Relaxed structures: BaSnN2C2S2Cl2

Biaxial strain was applied to BaSnN2C2S2Cl2 in the (001) plane. Positive strain is tensile. Indices refer to the conventional cell of the ordered crystal (Pm). The atoms and the rest of the lattice relaxed, so that the only stress is the imposed one.

BaSnN2C2S2Cl2 (Pm), -1.6% biaxial strain in the (001) plane, relaxed in PBEsol (VASP):
{"group": "Pm", "cell": {"a": 5.687, "b": 4.272, "c": 8.879, "beta": 100.48}, "sites": [["Ba", "1a", 0.2058, 0, 0.306], ["C", "1a", 0.3932, 0, 0.8384], ["C", "1b", 0.6124, 0.5, 0.1523], ["Cl", "1a", 0.7543, 0, 0.4706], ["Cl", "1b", 0.2773, 0.5, 0.5617], ["N", "1a", 0.5839, 0, 0.7986], ["N", "1b", 0.4296, 0.5, 0.1988], ["S", "1a", 0.1364, 0, 0.8892], ["S", "1b", 0.8612, 0.5, 0.0875], ["Sn", "1b", 0.7459, 0.5, 0.6969]]}

BaSnN2C2S2Cl2 (Pm), -0.8% biaxial strain in the (001) plane, relaxed in PBEsol (VASP):
{"group": "Pm", "cell": {"a": 5.732, "b": 4.307, "c": 8.751, "beta": 100.43}, "sites": [["Ba", "1a", 0.2083, 0, 0.3042], ["C", "1a", 0.392, 0, 0.84], ["C", "1b", 0.6131, 0.5, 0.1513], ["Cl", "1a", 0.7556, 0, 0.4699], ["Cl", "1b", 0.2791, 0.5, 0.5619], ["N", "1a", 0.5823, 0, 0.8011], ["N", "1b", 0.4298, 0.5, 0.1962], ["S", "1a", 0.1354, 0, 0.8894], ["S", "1b", 0.8619, 0.5, 0.0879], ["Sn", "1b", 0.7425, 0.5, 0.6982]]}

BaSnN2C2S2Cl2 (Pm), +0.8% biaxial strain in the (001) plane, relaxed in PBEsol (VASP):
{"group": "Pm", "cell": {"a": 5.825, "b": 4.376, "c": 8.528, "beta": 100.18}, "sites": [["Ba", "1a", 0.2131, 0, 0.3014], ["C", "1a", 0.3893, 0, 0.8423], ["C", "1b", 0.6147, 0.5, 0.1501], ["Cl", "1a", 0.7573, 0, 0.4685], ["Cl", "1b", 0.2829, 0.5, 0.5622], ["N", "1a", 0.579, 0, 0.8057], ["N", "1b", 0.4306, 0.5, 0.1915], ["S", "1a", 0.1336, 0, 0.8887], ["S", "1b", 0.8637, 0.5, 0.0895], ["Sn", "1b", 0.7358, 0.5, 0.7003]]}

BaSnN2C2S2Cl2 (Pm), +1.6% biaxial strain in the (001) plane, relaxed in PBEsol (VASP):
{"group": "Pm", "cell": {"a": 5.871, "b": 4.411, "c": 8.436, "beta": 100.09}, "sites": [["Ba", "1a", 0.2152, 0, 0.3003], ["C", "1a", 0.3884, 0, 0.843], ["C", "1b", 0.6154, 0.5, 0.1499], ["Cl", "1a", 0.7576, 0, 0.4678], ["Cl", "1b", 0.2846, 0.5, 0.5622], ["N", "1a", 0.5775, 0, 0.8075], ["N", "1b", 0.4314, 0.5, 0.1898], ["S", "1a", 0.1332, 0, 0.888], ["S", "1b", 0.8641, 0.5, 0.0905], ["Sn", "1b", 0.7326, 0.5, 0.701]]}

BaSnN2C2S2Cl2 (Pm), +1.6% biaxial strain in the (001) plane, other dimensions held, relaxed in PBEsol (VASP):
{"group": "Pm", "cell": {"a": 5.871, "b": 4.411, "c": 8.637, "beta": 100.45}, "sites": [["Ba", "1a", 0.216, 0, 0.3003], ["C", "1a", 0.3881, 0, 0.8409], ["C", "1b", 0.6171, 0.5, 0.1531], ["Cl", "1a", 0.7583, 0, 0.4709], ["Cl", "1b", 0.2835, 0.5, 0.5584], ["N", "1a", 0.5742, 0, 0.8019], ["N", "1b", 0.4353, 0.5, 0.195], ["S", "1a", 0.1366, 0, 0.8899], ["S", "1b", 0.8628, 0.5, 0.0917], ["Sn", "1b", 0.7281, 0.5, 0.6979]]}
